Relaxed structures: Sc2RuSn

The outermost plane of Ru on both faces of a (110) film of Sc2RuSn was replaced by Fe, Ni or Rh. The film has 16 atoms in its cell. They relaxed, at the in-plane lattice that an earlier step gave it.

A (110) film of Sc2RuSn, about 9 Å thick (on the ordered crystal's own axes), relaxed in PBEsol:
16
Lattice="7.4355 0 0 0 4.5342 0 0 0 19.7957" pbc="T T F"
Sn 3.718 0 6.358
Sc 1.528 2.267 6.476
Sc 5.907 2.267 6.476
Ru 0 0 6.713
Sn 3.718 2.267 8.707
Sc 1.551 0 8.758
Sc 5.884 0 8.758
Ru 0 2.267 8.756
Ru 0 0 11.04
Sc 1.551 2.267 11.038
Sc 5.884 2.267 11.038
Sn 3.718 0 11.089
Ru 0 2.267 13.083
Sc 1.528 0 13.32
Sc 5.907 0 13.32
Sn 3.718 2.267 13.438

A (110) film of Sc2RuSn, about 9 Å thick (on the ordered crystal's own axes), with Fe for the outermost Ru, spin-polarized, relaxed in PBEsol:
16
Lattice="7.4355 0 0 0 4.5342 0 0 0 20.0801" pbc="T T F"
Sn 3.718 0 6.528
Sc 1.554 2.267 6.653
Sc 5.881 2.267 6.653
Fe 0 0 6.94
Sc 1.547 0 8.909
Sc 5.889 0 8.909
Ru 0 2.267 8.87
Sn 3.718 2.267 8.873
Ru 0 0 11.21
Sn 3.718 0 11.208
Sc 1.547 2.267 11.171
Sc 5.889 2.267 11.171
Fe 0 2.267 13.141
Sc 1.554 0 13.427
Sc 5.881 0 13.427
Sn 3.718 2.267 13.552

A (110) film of Sc2RuSn, about 9 Å thick (on the ordered crystal's own axes), with Ni for the outermost Ru, relaxed in PBEsol:
16
Lattice="7.4355 0 0 0 4.5342 0 0 0 20.0801" pbc="T T F"
Sn 3.718 0 6.558
Sc 1.542 2.267 6.682
Sc 5.894 2.267 6.682
Ni 0 0 7.001
Sc 1.567 0 8.93
Sc 5.869 0 8.93
Ru 0 2.267 8.854
Sn 3.718 2.267 8.875
Ru 0 0 11.226
Sn 3.718 0 11.205
Sc 1.567 2.267 11.15
Sc 5.869 2.267 11.15
Ni 0 2.267 13.079
Sc 1.542 0 13.398
Sc 5.894 0 13.398
Sn 3.718 2.267 13.522

A (110) film of Sc2RuSn, about 9 Å thick (on the ordered crystal's own axes), with Rh for the outermost Ru, relaxed in PBEsol:
16
Lattice="7.4355 0 0 0 4.5342 0 0 0 20.0801" pbc="T T F"
Sn 3.718 0 6.479
Sc 1.554 2.267 6.642
Sc 5.881 2.267 6.642
Rh 0 0 6.878
Sc 1.566 0 8.916
Sc 5.87 0 8.916
Ru 0 2.267 8.887
Sn 3.718 2.267 8.871
Ru 0 0 11.193
Sn 3.718 0 11.209
Sc 1.566 2.267 11.164
Sc 5.87 2.267 11.164
Rh 0 2.267 13.202
Sc 1.554 0 13.438
Sc 5.881 0 13.438
Sn 3.718 2.267 13.601
